Relaxed structures: IrNi3CuAl5

Films of IrNi3CuAl5 with (110) faces were cut to different thicknesses. Each has the bulk's composition, and bare surfaces. The in-plane lattice was held at the bulk's, and all atoms relaxed.

The (110) surface of IrNi3CuAl5 (P4mm), 4.1 Å film, relaxed in r2SCAN:
20
Lattice="14.5319 0 0 0 4.1193 0 0 0 15.0576" pbc="T T F"
Al 1.607 0 6.387
Al 4.454 0 6.4
Al 7.254 0 6.445
Al 10.058 0 6.44
Ir 3.02 2.06 6.492
Al 12.964 0 6.59
Cu 0.129 2.06 6.591
Ni 5.863 2.06 6.61
Ni 8.627 2.06 6.604
Ni 11.418 2.06 6.629
Ni 5.863 0 8.447
Ni 11.418 0 8.428
Cu 0.129 0 8.467
Ni 8.627 0 8.454
Al 12.964 2.06 8.467
Ir 3.02 0 8.565
Al 7.254 2.06 8.612
Al 10.058 2.06 8.618
Al 1.607 2.06 8.67
Al 4.454 2.06 8.657

The (110) surface of IrNi3CuAl5 (P4mm), 4.1 Å film, relaxed in PBEsol:
20
Lattice="14.526 0 0 0 4.1154 0 0 0 15.0576" pbc="T T F"
Al 1.633 0 6.343
Al 4.464 0 6.351
Al 7.244 0 6.411
Al 10.031 0 6.398
Ir 3.036 2.058 6.515
Al 12.949 0 6.587
Cu 0.162 2.058 6.635
Ni 5.86 2.058 6.634
Ni 8.612 2.058 6.625
Ni 11.375 2.058 6.658
Cu 0.162 0 8.423
Ni 5.86 0 8.424
Ni 8.612 0 8.433
Ni 11.375 0 8.399
Ir 3.036 0 8.542
Al 12.949 2.058 8.471
Al 7.244 2.058 8.647
Al 1.633 2.058 8.715
Al 4.464 2.058 8.706
Al 10.031 2.058 8.659

The (110) surface of IrNi3CuAl5 (P4mm), 4.1 Å film, relaxed in r2SCAN+rVV10:
20
Lattice="14.4962 0 0 0 4.1109 0 0 0 15.0576" pbc="T T F"
Al 1.614 0 6.365
Al 4.451 0 6.371
Al 7.235 0 6.423
Al 10.023 0 6.412
Ir 3.022 2.055 6.505
Al 12.925 0 6.588
Cu 0.142 2.055 6.616
Ni 5.851 2.055 6.628
Ni 8.602 2.055 6.62
Ni 11.368 2.055 6.645
Cu 0.142 0 8.442
Ni 5.851 0 8.429
Ni 8.602 0 8.438
Ni 11.368 0 8.413
Al 12.925 2.055 8.469
Ir 3.022 0 8.552
Al 7.235 2.055 8.635
Al 10.023 2.055 8.645
Al 1.614 2.055 8.692
Al 4.451 2.055 8.686

The (110) surface of IrNi3CuAl5 (P4mm), 6.2 Å film, relaxed in r2SCAN:
30
Lattice="14.5319 0 0 0 4.1193 0 0 0 17.1151" pbc="T T F"
Al 1.544 0 6.291
Al 4.429 0 6.328
Al 7.267 0 6.451
Al 10.126 0 6.454
Al 12.971 0 6.491
Cu 0.018 2.06 6.5
Ir 2.971 2.06 6.503
Ni 5.863 2.06 6.622
Ni 8.664 2.06 6.642
Ni 11.543 2.06 6.677
Cu 0.085 0 8.558
Ir 2.952 0 8.558
Ni 5.833 0 8.558
Ni 8.659 0 8.558
Ni 11.536 0 8.558
Al 1.523 2.06 8.558
Al 4.421 2.06 8.558
Al 7.249 2.06 8.558
Al 10.107 2.06 8.558
Al 13.021 2.06 8.558
Ni 11.543 2.06 10.438
Ni 5.863 2.06 10.493
Ni 8.664 2.06 10.473
Al 12.971 0 10.625
Cu 0.018 2.06 10.615
Ir 2.971 2.06 10.612
Al 7.267 0 10.664
Al 10.126 0 10.661
Al 1.544 0 10.824
Al 4.429 0 10.787

The (110) surface of IrNi3CuAl5 (P4mm), 6.2 Å film, relaxed in PBEsol:
30
Lattice="14.526 0 0 0 4.1154 0 0 0 17.1151" pbc="T T F"
Al 1.537 0 6.277
Al 4.419 0 6.327
Al 7.261 0 6.455
Al 10.126 0 6.46
Al 12.977 0 6.476
Cu 0.02 2.058 6.491
Ir 2.961 2.058 6.51
Ni 5.855 2.058 6.622
Ni 8.664 2.058 6.647
Ni 11.55 2.058 6.678
Cu 0.083 0 8.558
Ir 2.937 0 8.558
Ni 5.82 0 8.558
Ni 8.66 0 8.558
Ni 11.556 0 8.558
Al 1.508 2.058 8.558
Al 4.415 2.058 8.558
Al 7.243 2.058 8.558
Al 10.111 2.058 8.558
Al 13.029 2.058 8.558
Ni 11.55 2.058 10.437
Ni 5.855 2.058 10.493
Ni 8.664 2.058 10.468
Al 12.977 0 10.639
Cu 0.02 2.058 10.624
Ir 2.961 2.058 10.605
Al 7.261 0 10.66
Al 10.126 0 10.655
Al 1.537 0 10.838
Al 4.419 0 10.788

The (110) surface of IrNi3CuAl5 (P4mm), 6.2 Å film, relaxed in r2SCAN+rVV10:
30
Lattice="14.4962 0 0 0 4.1109 0 0 0 17.1151" pbc="T T F"
Al 1.536 0 6.289
Al 4.418 0 6.325
Al 7.249 0 6.448
Al 10.102 0 6.452
Al 12.942 0 6.486
Cu 0.017 2.055 6.505
Ir 2.962 2.055 6.507
Ni 5.847 2.055 6.626
Ni 8.644 2.055 6.646
Ni 11.516 2.055 6.68
Cu 0.085 0 8.558
Ir 2.945 0 8.558
Ni 5.819 0 8.558
Ni 8.638 0 8.558
Ni 11.509 0 8.558
Al 1.516 2.055 8.558
Al 4.41 2.055 8.558
Al 7.231 2.055 8.558
Al 10.084 2.055 8.558
Al 12.992 2.055 8.558
Ni 11.516 2.055 10.435
Ni 5.847 2.055 10.49
Ni 8.644 2.055 10.469
Al 12.942 0 10.629
Cu 0.017 2.055 10.61
Ir 2.962 2.055 10.608
Al 7.249 0 10.667
Al 10.102 0 10.663
Al 1.536 0 10.826
Al 4.418 0 10.79

The (110) surface of IrNi3CuAl5 (P4mm), 8.2 Å film, relaxed in r2SCAN:
40
Lattice="14.5319 0 0 0 4.1193 0 0 0 19.1727" pbc="T T F"
Al 1.516 0 6.282
Al 4.444 0 6.335
Al 12.963 0 6.444
Al 7.283 0 6.482
Al 10.143 0 6.501
Ir 2.967 2.06 6.51
Cu 14.506 2.06 6.459
Ni 5.873 2.06 6.626
Ni 8.691 2.06 6.665
Ni 11.549 2.06 6.654
Cu 14.52 0 8.537
Al 1.451 2.06 8.487
Al 4.441 2.06 8.532
Al 13.01 2.06 8.537
Ir 2.917 0 8.579
Ni 5.847 0 8.582
Ni 8.707 0 8.606
Ni 11.602 0 8.598
Al 7.268 2.06 8.572
Al 10.152 2.06 8.57
Al 4.441 0 10.64
Al 7.268 0 10.601
Al 10.152 0 10.603
Al 13.01 0 10.635
Ir 2.917 2.06 10.594
Ni 5.847 2.06 10.591
Ni 8.707 2.06 10.566
Ni 11.602 2.06 10.575
Cu 14.52 2.06 10.636
Al 1.451 0 10.686
Ni 5.873 0 12.546
Ni 8.691 0 12.507
Ni 11.549 0 12.519
Ir 2.967 0 12.662
Cu 14.506 0 12.713
Al 7.283 2.06 12.691
Al 10.143 2.06 12.672
Al 12.963 2.06 12.729
Al 4.444 2.06 12.838
Al 1.516 2.06 12.891

The (110) surface of IrNi3CuAl5 (P4mm), 8.2 Å film, relaxed in PBEsol:
40
Lattice="14.526 0 0 0 4.1154 0 0 0 19.1727" pbc="T T F"
Al 1.516 0 6.269
Al 4.44 0 6.33
Al 12.961 0 6.43
Al 7.278 0 6.482
Al 10.14 0 6.501
Ir 2.962 2.058 6.521
Cu 14.502 2.058 6.462
Ni 5.867 2.058 6.63
Ni 8.69 2.058 6.671
Ni 11.549 2.058 6.657
Cu 14.513 0 8.521
Al 1.442 2.058 8.494
Al 4.438 2.058 8.539
Al 13.01 2.058 8.541
Ir 2.908 0 8.579
Ni 5.84 0 8.579
Ni 8.706 0 8.606
Ni 11.608 0 8.594
Al 7.264 2.058 8.576
Al 10.152 2.058 8.575
Al 4.438 0 10.634
Al 7.264 0 10.596
Al 10.152 0 10.597
Al 13.01 0 10.632
Ir 2.908 2.058 10.593
Ni 5.84 2.058 10.593
Ni 8.706 2.058 10.567
Ni 11.608 2.058 10.578
Al 1.442 0 10.679
Cu 14.513 2.058 10.652
Ni 5.867 0 12.543
Ni 8.69 0 12.501
Ni 11.549 0 12.516
Ir 2.962 0 12.652
Cu 14.502 0 12.71
Al 7.278 2.058 12.691
Al 10.14 2.058 12.672
Al 12.961 2.058 12.743
Al 4.44 2.058 12.842
Al 1.516 2.058 12.904

The (110) surface of IrNi3CuAl5 (P4mm), 8.2 Å film, relaxed in r2SCAN+rVV10:
40
Lattice="14.4962 0 0 0 4.1109 0 0 0 19.1727" pbc="T T F"
Al 1.511 0 6.28
Al 4.434 0 6.331
Al 12.932 0 6.444
Al 7.264 0 6.478
Al 10.118 0 6.5
Ir 2.959 2.055 6.517
Cu 14.472 2.055 6.471
Ni 5.858 2.055 6.631
Ni 8.669 2.055 6.67
Ni 11.521 2.055 6.662
Cu 14.486 0 8.533
Al 1.446 2.055 8.493
Al 4.433 2.055 8.536
Al 12.98 2.055 8.543
Ir 2.912 0 8.579
Ni 5.833 0 8.58
Ni 8.683 0 8.605
Ni 11.572 0 8.597
Al 7.25 2.055 8.575
Al 10.125 2.055 8.574
Al 4.433 0 10.636
Al 7.25 0 10.598
Al 10.125 0 10.599
Al 12.98 0 10.63
Ir 2.912 2.055 10.593
Ni 5.833 2.055 10.593
Ni 8.683 2.055 10.567
Ni 11.572 2.055 10.575
Cu 14.486 2.055 10.64
Al 1.446 0 10.679
Ni 5.858 0 12.542
Ni 8.669 0 12.503
Ni 11.521 0 12.511
Ir 2.959 0 12.655
Cu 14.472 0 12.702
Al 7.264 2.055 12.695
Al 10.118 2.055 12.673
Al 12.932 2.055 12.729
Al 4.434 2.055 12.842
Al 1.511 2.055 12.893
